Computed properties of ScLiGaAl (Pmmm)

This crystal was derived from ScZnGaAl (Pmmm) by replacing Zn by Li.

The geometry is from r2SCAN (our DFT code, 500 eV cutoff) under symmetry constraints. Single-point runs followed with RPA@r2SCAN (VASP). Values from the hybrid HSE06 (our DFT code) and PBEsol (our DFT code) follow a separate relaxation.

Computing times, on virtual CPUs of a shared Intel Xeon server
Method | k-points | One run
r2SCAN (our DFT code) | 9×9×9 | 59 s on 1 CPU
PBEsol (our DFT code) | 9×9×9 | 32 s on 1 CPU
MS-PBEl (VASP) | 9×9×9 | not given
r2SCAN+SOC (our DFT code) | 9×9×9 | 1.8 min on 1 CPU
HSE06 (our DFT code) | 7×7×7 | 80 s on 2 CPUs
RPA@r2SCAN (VASP) | n/a | not given
One run is the wall time to compute the 4-atom cell from scratch, at fixed geometry with those k-points, plus any analysis of its bands, orbitals and charges, which differs between methods. The RPA's time for a cell covers about twenty starts of its program, on the primitive cell and several k-meshes, which count as one run.

The RPA's numerical error is about 5 meV per atom in a crystal with a clear gap and 15 in one without, or at times three times that, so it doesn't resolve smaller differences. HSE06 tends to make a metal's bands too wide and its moments too large, so a GGA is often nearer to measurement. The density of states is a broadened average over interpolated bands, and can be 20% or more from the value at the Fermi level itself.

data_ScLiGaAl
_symmetry_space_group_name_H-M 'Pmmm'
_symmetry_Int_Tables_number 47
_cell_length_a 3.991
_cell_length_b 4.145
_cell_length_c 4.155
_cell_angle_alpha 90
_cell_angle_beta 90
_cell_angle_gamma 90
loop_
_atom_site_label
_atom_site_fract_x
_atom_site_fract_y
_atom_site_fract_z
Al1 0 0.5 0.5
Sc1 0 0 0
Li1 0.5 0 0.5
Ga1 0.5 0.5 0

Property | Method and value
Formation energy (eV/atom) | r2SCAN gives −0.416, HSE06 gives −0.422, PBEsol gives −0.402, RPA@r2SCAN gives −0.390
Volume per atom (Å³) | r2SCAN gives 17.18, HSE06 gives 17.27, PBEsol gives 16.83
Bulk modulus (GPa) | HSE06 gives 68, PBEsol gives 68
Density of states at E_F (states/eV per atom) | r2SCAN gives 0.45, HSE06 gives 0.38, PBEsol gives 0.50
Shear modulus (GPa) | HSE06 gives 50, PBEsol gives 45
Debye temperature from elasticity (K) | HSE06 gives 476, PBEsol gives 452
Highest phonon at Γ (cm⁻¹) | r2SCAN gives 408, HSE06 gives 404, PBEsol gives 409

It has no band gap in r2SCAN, and the states at the Fermi level are mainly Sc d, Ga p and Al p. It has none in HSE06 either.

At 0 K, r2SCAN finds no imaginary vibration at the zone centre.